Relaxed structures: La2ScBiO6

In La2ScBiO6, every La atom was replaced by Ti or Y. Each began in the structure of La2ScBiO6, and the atoms and the lattice relaxed within its symmetry.

La2ScBiO6 (R3), relaxed in PBEsol (VASP):
{"group": "R3", "cell": {"a": 5.953, "c": 14.717}, "sites": [["Bi", "3a", 0, 0, 0.9938], ["La", "3a", 0, 0, 0.2642], ["La", "3a", 0, 0, 0.7644], ["O", "9b", 0.0594, 0.7187, 0.5536], ["O", "9b", 0.0711, 0.3877, 0.0582], ["Sc", "3a", 0, 0, 0.4886]]}

Y2ScBiO6 (R3), held on the lattice of La2ScBiO6, relaxed in PBEsol (VASP):
{"group": "R3", "cell": {"a": 5.953, "c": 14.717}, "sites": [["Bi", "3a", 0, 0, 0.0045], ["O", "9b", 0.0179, 0.7063, 0.1169], ["O", "9b", 0.0689, 0.3837, 0.2789], ["Sc", "3a", 0, 0, 0.513], ["Y", "3a", 0, 0, 0.2236], ["Y", "3a", 0, 0, 0.7254]]}
